Rb3FeV2O8 (P-3m1)

The starting structure is that of K3V3O8 (P-3m1), with the V on one of its sites replaced by Fe, and K replaced by Rb.

VASP relaxed the atoms and the lattice in PBE+U, with PBE PAW potentials (O, V_pv, Fe_pv, Rb_sv), a 520 eV cutoff, Gaussian smearing of 0.05 eV, U = 3.25 eV on V d, U = 5.3 eV on Fe d and 5×5×3 k-points along the computed cell's own vectors. r2SCAN was run once at that geometry, with no U, from the same starting spins. The spins are collinear and spin–orbit coupling is left out, so no moment has an orbital part. An atom's moment is the part within a sphere round it, so the atoms' moments needn't add up to the cell's. In a test, such moments on V to Ni lay typically 0.2 to 0.4 μB from measured ordered moments. In a test, a search of spin orders like the one below ended with antiparallel spins for three in four known antiferromagnets, and with parallel ones for seven in eight ferromagnets.

Computing times, on virtual CPUs of a shared Intel Xeon server
Method | k-points | Work | Runs | Total CPU time
PBE+U (VASP) | 5×5×3 | 1 cell of 14 atoms, relaxed | 6 | 5.5 h
r2SCAN (VASP) | 5×5×3 | 1 cell of 14 atoms, fixed geometry | 1 | 15 min
A total includes any relaxation, mostly from another method's geometry, and further runs for band edges, spin states, other properties or references, whose cells and meshes can differ.

The PBE+U formation energy is against the pure elements, each relaxed by the same method but with no U on V or Fe. It includes the fitted corrections of Wang et al. (2021) that the Materials Project uses: −0.687 eV for each O, −1.700 eV for each V and −2.256 eV for each Fe. In a test on known compounds, such values lay typically 0.05 eV per atom from measured enthalpies, and over 0.18 in one case of ten. It doesn't show whether the crystal is stable against other compounds.

The crystal is trigonal (P-3m1). Its 14-atom cell in JSON:
{"lattice_angstrom": [[5.8237, 0.0, 0.0], [-2.9119, 5.0435, 0.0], [0.0, 0.0, 7.9389]], "species": ["O", "O", "O", "O", "O", "O", "O", "O", "V", "V", "Fe", "Rb", "Rb", "Rb"], "fractional": [[0.3333, 0.6667, 0.9316], [0.6667, 0.3333, 0.0684], [0.3339, 0.167, 0.3514], [0.833, 0.167, 0.3514], [0.833, 0.6661, 0.3514], [0.167, 0.3339, 0.6486], [0.167, 0.833, 0.6486], [0.6661, 0.833, 0.6486], [0.3333, 0.6667, 0.7187], [0.6667, 0.3333, 0.2813], [0.0, 0.0, 0.5], [0.0, 0.0, 0.0], [0.3333, 0.6667, 0.2826], [0.6667, 0.3333, 0.7174]]}

Spin moments in μB, in the same order of atoms:
PBE+U: 0.01 0.01 0.06 0.06 0.06 0.06 0.06 0.06 0.09 0.09 4.34 0.00 0.00 0.00
r2SCAN: 0.01 0.01 0.09 0.09 0.09 0.09 0.09 0.09 0.08 0.08 4.15 0.00 0.00 0.00

Net spin moment of the 14-atom cell: PBE+U gives 5.00 μB, r2SCAN gives 4.99 μB
Formation energy: PBE+U gives −2.251 eV/atom
Volume: PBE+U gives 16.66 Å³ per atom

In PBE+U the state given has parallel spins, and a gap at the computed k-points. Its spins started with sizes of 3 μB on V and 5 μB on Fe. The crystal was first relaxed from a start with parallel spins, and two other patterns of signs were then tried at that geometry. The first state is the one given. The nearest other had antiparallel spins that cancel, and lay within 1 meV per atom of Fe of it, above or below. So small a difference leaves the true order open. The relaxation kept the symmetry of the atoms and their starting spins. Any distortions of under 0.02 Å were then averaged out.